Computed properties of LuLi5F8 (I-4m2)

This crystal was built from LaAg5F8 (I-4m2) by replacing Ag by Li, then replacing La by Lu.

Structure relaxed by HSE06 in our DFT code. Relaxed separately: r2SCAN (our DFT code), r2SCAN+SOC (our DFT code) and the machine-learned potential SevenNet-l3i5.

Computing times, on virtual CPUs of a shared Intel Xeon server
Method | k-points | One run
HSE06 (our DFT code) | 4×4×4 | 3.5 min on 1 CPU
r2SCAN (our DFT code) | 6×6×6 | 95 s on 1 CPU
rMS-RPBEl (VASP) | 6×6×6 | not given
r2SCAN+SOC (our DFT code) | 6×6×6 | 2.6 min on 2 CPUs
SevenNet-l3i5 | n/a | 1.7 s on 1 CPU
One run is the wall time to compute the 14-atom cell from scratch, at fixed geometry with those k-points, plus any analysis of its bands, orbitals and charges, which differs between methods. Semilocal runs correct the energies, forces and stresses of HSE06 (our DFT code) for a coarse k-mesh, and a single run's time leaves them out.

Property | Method and value
Band gap (eV) | HSE06 gives 9.99, r2SCAN gives 8.27, r2SCAN+SOC gives 7.61
Formation energy (eV/atom) | HSE06 gives −3.354, r2SCAN gives −3.469, r2SCAN+SOC gives −3.468, SevenNet-l3i5 gives −3.294
Volume per atom (Å³) | HSE06 gives 9.86, r2SCAN gives 9.70, r2SCAN+SOC gives 9.69, SevenNet-l3i5 gives 10.05
Bulk modulus (GPa) | SevenNet-l3i5 gives 71
Harmonic-mean electron mass (m_e) | r2SCAN gives 0.726, r2SCAN+SOC gives 0.727
Shear modulus (GPa) | SevenNet-l3i5 gives 35
Debye temperature from elasticity (K) | SevenNet-l3i5 gives 443
Highest TO phonon at Γ (cm⁻¹) | HSE06 gives 557, r2SCAN gives 566, SevenNet-l3i5 gives 533

At 0 K, HSE06 finds no imaginary vibration at the zone centre.

The crystal is tetragonal, I-4m2 (No. 119), with a = 6.589 Å, c = 6.361 Å. Its sites are F 8i (0.190, 0, 0.343), 8i (0, 0.305, 0.065); Li 2a (0, 0, 0), 8i (0, 0.237, 0.356); Lu 2d (1/2, 0, 1/4). Lu has 8 F at 2.12 to 2.38 Å.